Relaxed structures: Cu4ZnAl

In Cu4ZnAl, every Zn atom was replaced by Li, Ag, Cd or In. Each began in the structure of Cu4ZnAl, and the atoms and the lattice relaxed within its symmetry.

Cu4ZnAl (C2/m), relaxed in r2SCAN (doubtful: it relaxed to a cell whose proportions differ from the given one's by over 8%):
{"group": "C2/m", "cell": {"a": 8.588, "b": 3.249, "c": 5.553, "beta": 108.88}, "sites": [["Al", "2c", 0, 0, 0.5], ["Cu", "4i", 0.1656, 0.5, 0.8345], ["Cu", "4i", 0.1697, 0.5, 0.3331], ["Zn", "2a", 0, 0, 0]]}

Cu4ZnAl (C2/m), relaxed in HSE06:
{"group": "C2/m", "cell": {"a": 8.423, "b": 3.532, "c": 5.405, "beta": 108.72}, "sites": [["Al", "2c", 0, 0, 0.5], ["Cu", "4i", 0.1652, 0.5, 0.8323], ["Cu", "4i", 0.1687, 0.5, 0.3344], ["Zn", "2a", 0, 0, 0]]}

Cu4LiAl (C2/m), relaxed in HSE06:
{"group": "C2/m", "cell": {"a": 8.284, "b": 3.577, "c": 5.359, "beta": 108.74}, "sites": [["Al", "2c", 0, 0, 0.5], ["Cu", "4i", 0.1658, 0.5, 0.8346], ["Cu", "4i", 0.1692, 0.5, 0.3334], ["Li", "2a", 0, 0, 0]]}

Cu4AgAl (C2/m), relaxed in r2SCAN:
{"group": "C2/m", "cell": {"a": 8.453, "b": 3.616, "c": 5.365, "beta": 109.29}, "sites": [["Ag", "2a", 0, 0, 0], ["Al", "2c", 0, 0, 0.5], ["Cu", "4i", 0.1666, 0.5, 0.8245], ["Cu", "4i", 0.1747, 0.5, 0.3433]]}

Cu4AgAl (C2/m), relaxed in HSE06:
{"group": "C2/m", "cell": {"a": 8.522, "b": 3.693, "c": 5.414, "beta": 109.84}, "sites": [["Ag", "2a", 0, 0, 0], ["Al", "2c", 0, 0, 0.5], ["Cu", "4i", 0.1651, 0.5, 0.824], ["Cu", "4i", 0.1741, 0.5, 0.3435]]}

Cu4CdAl (C2/m), relaxed in r2SCAN:
{"group": "C2/m", "cell": {"a": 9.096, "b": 2.894, "c": 6.493, "beta": 110.78}, "sites": [["Al", "2c", 0, 0, 0.5], ["Cd", "2a", 0, 0, 0], ["Cu", "4i", 0.1681, 0.5, 0.353], ["Cu", "4i", 0.1772, 0.5, 0.8184]]}

Cu4CdAl (C2/m), relaxed in HSE06:
{"group": "C2/m", "cell": {"a": 9.248, "b": 2.962, "c": 6.434, "beta": 110.26}, "sites": [["Al", "2c", 0, 0, 0.5], ["Cd", "2a", 0, 0, 0], ["Cu", "4i", 0.1667, 0.5, 0.3543], ["Cu", "4i", 0.1777, 0.5, 0.8174]]}

Cu4InAl (C2/m), relaxed in r2SCAN:
{"group": "C2/m", "cell": {"a": 9.009, "b": 3.075, "c": 6.238, "beta": 110.05}, "sites": [["Al", "2c", 0, 0, 0.5], ["Cu", "4i", 0.1694, 0.5, 0.3555], ["Cu", "4i", 0.1755, 0.5, 0.8154], ["In", "2a", 0, 0, 0]]}

Cu4InAl (C2/m), relaxed in HSE06:
{"group": "C2/m", "cell": {"a": 9.069, "b": 3.144, "c": 6.234, "beta": 109.78}, "sites": [["Al", "2c", 0, 0, 0.5], ["Cu", "4i", 0.1688, 0.5, 0.3551], ["Cu", "4i", 0.175, 0.5, 0.8157], ["In", "2a", 0, 0, 0]]}

Cu4CdAl (C2/m), held on the lattice of Cu4ZnAl, relaxed in PBEsol:
{"group": "C2/m", "cell": {"a": 8.278, "b": 3.478, "c": 5.331, "beta": 108.83}, "sites": [["Al", "2c", 0, 0, 0.5], ["Cd", "2a", 0, 0, 0], ["Cu", "4i", 0.1676, 0.5, 0.8216], ["Cu", "4i", 0.1738, 0.5, 0.3461]]}

Cu4CdAl (C2/m), held on the lattice of Cu4ZnAl, relaxed in r2SCAN (doubtful: it relaxed to a cell whose proportions differ from the given one's by over 8%):
{"group": "C2/m", "cell": {"a": 8.585, "b": 3.25, "c": 5.553, "beta": 108.88}, "sites": [["Al", "2c", 0, 0, 0.5], ["Cd", "2a", 0, 0, 0], ["Cu", "4i", 0.172, 0.5, 0.8215], ["Cu", "4i", 0.1727, 0.5, 0.3492]]}

Cu4CdAl (C2/m), held on the lattice of Cu4ZnAl, relaxed in HSE06:
{"group": "C2/m", "cell": {"a": 8.423, "b": 3.534, "c": 5.404, "beta": 108.75}, "sites": [["Al", "2c", 0, 0, 0.5], ["Cd", "2a", 0, 0, 0], ["Cu", "4i", 0.1666, 0.5, 0.8211], ["Cu", "4i", 0.1741, 0.5, 0.3458]]}
